Monoclinic Pd2TeSeO6 from first principles

Pd2TeSeO6 was built from PdSeO3 (C2/m) by replacing 50% of the Se by Te in an ordered pattern.

rVV10: plane-wave DFT (our DFT code), gave the structure
HSE06: hybrid DFT (VASP), at the rVV10 geometry
r2SCAN+rVV10: meta-GGA DFT (our DFT code), relaxed for itself

Computing times, on virtual CPUs of a shared AMD EPYC server
Method | k-points | One run
rVV10 (our DFT code) | 6×6×5 | 80 s on 1 CPU
r2SCAN+rVV10 (our DFT code) | 6×6×5 | 54 s on 1 CPU
DD-RSH-CAM (VASP) | 3×3×3 | not given
HSE06 (VASP) | 3×3×3 | not given
One run is the wall time to compute the 10-atom cell from scratch, at fixed geometry with those k-points, plus any analysis of its bands, orbitals and charges, which differs between methods. One run of DD-RSH-CAM (VASP) leaves out the run for its permittivity.

The cell's proportions changed by 23% as it relaxed. Spin-orbit coupling is left out of the properties listed below, though the crystal holds Te. The geometry comes from the rVV10 functional, which tends to make lattice constants too large, by up to about 3%.

The crystal is monoclinic, Cm (No. 8), with a = 8.129 Å, b = 7.114 Å, c = 6.467 Å, β = 126.2°. Its sites are O 2a (0.275, 0, 0.180), 2a (0.726, 0, 0.826), 4b (0.046, 0.195, 0.306), 4b (0.460, 0.289, 0.701); Te 2a (0.782, 0, 0.563); Se 2a (0.205, 0, 0.411); Pd 4b (0.250, 0.253, 0.003).

At 0 K, rVV10 finds no imaginary vibration at the zone centre, though r2SCAN+rVV10 finds almost no stiffness against one strain.

Band gap (eV): rVV10 gives 0.89, HSE06 gives 2.55, r2SCAN+rVV10 gives 1.31
Formation energy (eV/atom): rVV10 gives −0.759, r2SCAN+rVV10 gives −0.748
Volume per atom (Å³): rVV10 gives 15.09, r2SCAN+rVV10 gives 14.36
Bulk modulus (GPa): rVV10 gives 34
Harmonic-mean electron mass (m_e): rVV10 gives 1.020, r2SCAN+rVV10 gives 1.021
Shear modulus (GPa): rVV10 gives 18

In rVV10 the valence edge is mainly Pd d and O p. In VASP, rVV10 gives a harmonic-mean electron mass of 0.920 m_e. The hybrid DD-RSH-CAM in the program VASP disagrees on the band gap, giving 3.66 eV.